Crystal record: Pt3Ni5Si4 (P3m1)

The starting structure is that of Ni2Si (P6_3/mmc), with 3/8 of the Ni replaced by Pt in one ordered arrangement.

Method
We optimised the atoms and lattice with plane-wave PBEsol in VASP, keeping the symmetry. For comparison we relaxed it with the machine-learned potential SevenNet-0.

Computing times, on virtual CPUs of a shared server
Method | k-points | One run
PBEsol (VASP) | 10×10×3 | not given
r2SCAN (GPAW) | 10×10×3 | 20 min on 8 CPUs
SevenNet-0 | n/a | under 1 s on 1 CPU
One run is the wall time to compute the 12-atom cell from scratch, at fixed geometry with those k-points, plus any analysis of its bands, orbitals and charges, which differs between methods.

The density of states is a broadened average over interpolated bands, and can be 20% or more from the value at the Fermi level itself. The properties listed below are for a state with no moment on Ni.

Properties
Property | Method and value
Formation energy (eV/atom) | PBEsol gives −0.572, SevenNet-0 gives −0.554
Bulk modulus (GPa) | SevenNet-0 gives 131
Density of states within 0.4 eV of E_F (states/eV per atom) | PBEsol gives 0.42

Stability
At 0 K, SevenNet-0 finds it unstable, with imaginary vibration in a supercell of 48 atoms (down to 57i cm⁻¹).

Structure
data_Pt3Ni5Si4
_symmetry_space_group_name_H-M 'P3m1'
_symmetry_Int_Tables_number 156
_cell_length_a 3.904
_cell_length_b 3.904
_cell_length_c 11.165
_cell_angle_alpha 90
_cell_angle_beta 90
_cell_angle_gamma 120
loop_
_atom_site_label
_atom_site_fract_x
_atom_site_fract_y
_atom_site_fract_z
Si1 0.6667 0.3333 0.0759
Si2 0.3333 0.6667 0.3769
Si3 0.6667 0.3333 0.6132
Si4 0.3333 0.6667 0.8562
Ni1 0.6667 0.3333 0.4089
Ni2 0 0 0.9912
Ni3 0.3333 0.6667 0.6205
Ni4 0.6667 0.3333 0.8742
Ni5 0 0 0.5154
Pt1 0.3333 0.6667 0.1367
Pt2 0 0 0.283
Pt3 0 0 0.7477